Relaxed structures: WGe2

In WGe2, one Ge atom in 18 was replaced by Al, Sn or Bi. All runs used one cell of 27 atoms, in which the atoms and the lattice relaxed.

Al substituting for Ge in WGe2 (I4/mmm), 1 in 18, relaxed in r2SCAN (VASP):
{"group": "I4mm", "cell": {"a": 9.96, "c": 8.188}, "sites": [["Al", "2a", 0, 0, 0.3324], ["Ge", "2a", 0, 0, 0.013], ["Ge", "8c", 0.1645, 0.1645, 0.503], ["Ge", "8c", 0.1666, 0.1666, 0.8296], ["Ge", "8d", 0, 0.3322, 0.3288], ["Ge", "8d", 0, 0.3336, 0.0035], ["W", "2a", 0, 0, 0.6695], ["W", "8c", 0.1686, 0.1686, 0.1644], ["W", "8d", 0, 0.3341, 0.667]]}

Al substituting for Ge in WGe2 (I4/mmm), 1 in 18, relaxed in PBEsol (GPAW):
{"group": "I4mm", "cell": {"a": 9.914, "c": 8.195}, "sites": [["Al", "2a", 0, 0, 0.3325], ["Ge", "2a", 0, 0, 0.0121], ["Ge", "8c", 0.1648, 0.1648, 0.5027], ["Ge", "8c", 0.1665, 0.1665, 0.8301], ["Ge", "8d", 0, 0.3323, 0.3292], ["Ge", "8d", 0, 0.3337, 0.0031], ["W", "2a", 0, 0, 0.6694], ["W", "8c", 0.1687, 0.1687, 0.1643], ["W", "8d", 0, 0.3341, 0.6671]]}

Sn substituting for Ge in WGe2 (I4/mmm), 1 in 18, relaxed in r2SCAN (VASP):
{"group": "I4mm", "cell": {"a": 10.02, "c": 8.243}, "sites": [["Ge", "2a", 0, 0, 0.0028], ["Ge", "8c", 0.1666, 0.1666, 0.8294], ["Ge", "8c", 0.1692, 0.1692, 0.5074], ["Ge", "8d", 0, 0.3334, 0.3277], ["Ge", "8d", 0, 0.3341, 0.0035], ["Sn", "2a", 0, 0, 0.3352], ["W", "2a", 0, 0, 0.674], ["W", "8c", 0.1694, 0.1694, 0.1626], ["W", "8d", 0, 0.3338, 0.6664]]}

Sn substituting for Ge in WGe2 (I4/mmm), 1 in 18, relaxed in PBEsol (GPAW):
{"group": "I4mm", "cell": {"a": 9.964, "c": 8.257}, "sites": [["Ge", "2a", 0, 0, 0.0023], ["Ge", "8c", 0.1666, 0.1666, 0.8299], ["Ge", "8c", 0.1691, 0.1691, 0.5066], ["Ge", "8d", 0, 0.3334, 0.3284], ["Ge", "8d", 0, 0.3341, 0.0031], ["Sn", "2a", 0, 0, 0.3349], ["W", "2a", 0, 0, 0.6732], ["W", "8c", 0.1693, 0.1693, 0.1629], ["W", "8d", 0, 0.3337, 0.6665]]}

Bi substituting for Ge in WGe2 (I4/mmm), 1 in 18, relaxed in r2SCAN (VASP):
{"group": "I4mm", "cell": {"a": 10.05, "c": 8.298}, "sites": [["Bi", "2a", 0, 0, 0.3367], ["Ge", "2a", 0, 0, 0.9975], ["Ge", "8c", 0.1667, 0.1667, 0.8294], ["Ge", "8c", 0.172, 0.172, 0.5099], ["Ge", "8d", 0, 0.3343, 0.327], ["Ge", "8d", 0, 0.3345, 0.0032], ["W", "2a", 0, 0, 0.6775], ["W", "8c", 0.1697, 0.1697, 0.1621], ["W", "8d", 0, 0.3338, 0.6655]]}

Bi substituting for Ge in WGe2 (I4/mmm), 1 in 18, relaxed in PBEsol (GPAW):
{"group": "I4mm", "cell": {"a": 9.994, "c": 8.306}, "sites": [["Bi", "2a", 0, 0, 0.3365], ["Ge", "2a", 0, 0, 0.9974], ["Ge", "8c", 0.1667, 0.1667, 0.8298], ["Ge", "8c", 0.1718, 0.1718, 0.5092], ["Ge", "8d", 0, 0.3342, 0.3278], ["Ge", "8d", 0, 0.3344, 0.0028], ["W", "2a", 0, 0, 0.6763], ["W", "8c", 0.1695, 0.1695, 0.1623], ["W", "8d", 0, 0.3337, 0.6657]]}
